Relaxed structures: Ba3Hf2O7

In Ba3Hf2O7, every Ba atom was replaced by Ca or Pb. Each began in the structure of Ba3Hf2O7, and the atoms and the lattice relaxed within its symmetry.

Ba3Hf2O7 (I4/mmm), relaxed in HSE06 (our DFT code):
{"group": "I4/mmm", "cell": {"a": 4.173, "c": 21.762}, "sites": [["Ba", "2a", 0, 0, 0], ["Ba", "4e", 0, 0, 0.1861], ["Hf", "4e", 0, 0, 0.403], ["O", "2b", 0, 0, 0.5], ["O", "4e", 0, 0, 0.3076], ["O", "8g", 0, 0.5, 0.096]]}

Ba3Hf2O7 (I4/mmm), relaxed in revPBE0 (our DFT code):
{"group": "I4/mmm", "cell": {"a": 4.193, "c": 21.874}, "sites": [["Ba", "2a", 0, 0, 0], ["Ba", "4e", 0, 0, 0.1861], ["Hf", "4e", 0, 0, 0.403], ["O", "2b", 0, 0, 0.5], ["O", "4e", 0, 0, 0.3079], ["O", "8g", 0, 0.5, 0.096]]}

Ba3Hf2O7 (I4/mmm), relaxed in WC (SIESTA):
{"group": "I4/mmm", "cell": {"a": 4.151, "c": 21.699}, "sites": [["Ba", "2a", 0, 0, 0], ["Ba", "4e", 0, 0, 0.1858], ["Hf", "4e", 0, 0, 0.4032], ["O", "2b", 0, 0, 0.5], ["O", "4e", 0, 0, 0.3076], ["O", "8g", 0, 0.5, 0.0957]]}

Ca3Hf2O7 (I4/mmm), unstable to distortion according to a learned potential, relaxed in PBEsol (our DFT code):
{"group": "I4/mmm", "cell": {"a": 4.066, "c": 19.984}, "sites": [["Ca", "2a", 0, 0, 0], ["Ca", "4e", 0, 0, 0.1869], ["Hf", "4e", 0, 0, 0.3968], ["O", "2b", 0, 0, 0.5], ["O", "4e", 0, 0, 0.2949], ["O", "8g", 0, 0.5, 0.1009]]}

Ca3Hf2O7 (I4/mmm), unstable to distortion according to a learned potential, relaxed in r2SCAN (our DFT code):
{"group": "I4/mmm", "cell": {"a": 4.073, "c": 20.086}, "sites": [["Ca", "2a", 0, 0, 0], ["Ca", "4e", 0, 0, 0.1872], ["Hf", "4e", 0, 0, 0.3971], ["O", "2b", 0, 0, 0.5], ["O", "4e", 0, 0, 0.2954], ["O", "8g", 0, 0.5, 0.1007]]}

Ca3Hf2O7 (I4/mmm), unstable to distortion according to a learned potential, relaxed in revPBE0 (our DFT code):
{"group": "I4/mmm", "cell": {"a": 4.096, "c": 20.195}, "sites": [["Ca", "2a", 0, 0, 0], ["Ca", "4e", 0, 0, 0.1877], ["Hf", "4e", 0, 0, 0.3972], ["O", "2b", 0, 0, 0.5], ["O", "4e", 0, 0, 0.2958], ["O", "8g", 0, 0.5, 0.1008]]}

Ca3Hf2O7 (I4/mmm), unstable to distortion according to a learned potential, relaxed in WC (SIESTA):
{"group": "I4/mmm", "cell": {"a": 4.059, "c": 20.024}, "sites": [["Ca", "2a", 0, 0, 0], ["Ca", "4e", 0, 0, 0.1871], ["Hf", "4e", 0, 0, 0.3973], ["O", "2b", 0, 0, 0.5], ["O", "4e", 0, 0, 0.2956], ["O", "8g", 0, 0.5, 0.1004]]}

Pb3Hf2O7 (I4/mmm), unstable to distortion according to a learned potential, relaxed in HSE06 (our DFT code):
{"group": "I4/mmm", "cell": {"a": 4.129, "c": 20.985}, "sites": [["Hf", "4e", 0, 0, 0.4014], ["O", "2b", 0, 0, 0.5], ["O", "4e", 0, 0, 0.3011], ["O", "8g", 0, 0.5, 0.097], ["Pb", "2a", 0, 0, 0], ["Pb", "4e", 0, 0, 0.1898]]}

Pb3Hf2O7 (I4/mmm), unstable to distortion according to a learned potential, relaxed in r2SCAN (our DFT code):
{"group": "I4/mmm", "cell": {"a": 4.126, "c": 21.016}, "sites": [["Hf", "4e", 0, 0, 0.4016], ["O", "2b", 0, 0, 0.5], ["O", "4e", 0, 0, 0.3013], ["O", "8g", 0, 0.5, 0.0968], ["Pb", "2a", 0, 0, 0], ["Pb", "4e", 0, 0, 0.1897]]}

Pb3Hf2O7 (I4/mmm), unstable to distortion according to a learned potential, relaxed in revPBE0 (our DFT code):
{"group": "I4/mmm", "cell": {"a": 4.147, "c": 21.081}, "sites": [["Hf", "4e", 0, 0, 0.4015], ["O", "2b", 0, 0, 0.5], ["O", "4e", 0, 0, 0.3012], ["O", "8g", 0, 0.5, 0.0971], ["Pb", "2a", 0, 0, 0], ["Pb", "4e", 0, 0, 0.1899]]}

Pb3Hf2O7 (I4/mmm), unstable to distortion according to a learned potential, relaxed in WC (SIESTA):
{"group": "I4/mmm", "cell": {"a": 4.105, "c": 21.042}, "sites": [["Hf", "4e", 0, 0, 0.4018], ["O", "2b", 0, 0, 0.5], ["O", "4e", 0, 0, 0.3025], ["O", "8g", 0, 0.5, 0.0964], ["Pb", "2a", 0, 0, 0], ["Pb", "4e", 0, 0, 0.1886]]}

Pb3Hf2O7 (I4/mmm), held on the lattice of Ba3Hf2O7, relaxed in HSE06 (our DFT code):
{"group": "I4/mmm", "cell": {"a": 4.173, "c": 21.762}, "sites": [["Hf", "4e", 0, 0, 0.4023], ["O", "2b", 0, 0, 0.5], ["O", "4e", 0, 0, 0.3035], ["O", "8g", 0, 0.5, 0.0969], ["Pb", "2a", 0, 0, 0], ["Pb", "4e", 0, 0, 0.1905]]}

Pb3Hf2O7 (I4/mmm), held on the lattice of Ba3Hf2O7, relaxed in PBEsol (our DFT code):
{"group": "I4/mmm", "cell": {"a": 4.154, "c": 21.621}, "sites": [["Hf", "4e", 0, 0, 0.4022], ["O", "2b", 0, 0, 0.5], ["O", "4e", 0, 0, 0.3033], ["O", "8g", 0, 0.5, 0.0968], ["Pb", "2a", 0, 0, 0], ["Pb", "4e", 0, 0, 0.1901]]}

Pb3Hf2O7 (I4/mmm), held on the lattice of Ba3Hf2O7, relaxed in r2SCAN (our DFT code):
{"group": "I4/mmm", "cell": {"a": 4.174, "c": 21.811}, "sites": [["Hf", "4e", 0, 0, 0.4025], ["O", "2b", 0, 0, 0.5], ["O", "4e", 0, 0, 0.3038], ["O", "8g", 0, 0.5, 0.0967], ["Pb", "2a", 0, 0, 0], ["Pb", "4e", 0, 0, 0.1905]]}

Pb3Hf2O7 (I4/mmm), held on the lattice of Ba3Hf2O7, relaxed in revPBE0 (our DFT code):
{"group": "I4/mmm", "cell": {"a": 4.193, "c": 21.872}, "sites": [["Hf", "4e", 0, 0, 0.4023], ["O", "2b", 0, 0, 0.5], ["O", "4e", 0, 0, 0.3037], ["O", "8g", 0, 0.5, 0.0969], ["Pb", "2a", 0, 0, 0], ["Pb", "4e", 0, 0, 0.1906]]}

Pb3Hf2O7 (I4/mmm), held on the lattice of Ba3Hf2O7, relaxed in WC (SIESTA):
{"group": "I4/mmm", "cell": {"a": 4.151, "c": 21.701}, "sites": [["Hf", "4e", 0, 0, 0.4025], ["O", "2b", 0, 0, 0.5], ["O", "4e", 0, 0, 0.3047], ["O", "8g", 0, 0.5, 0.0963], ["Pb", "2a", 0, 0, 0], ["Pb", "4e", 0, 0, 0.1889]]}
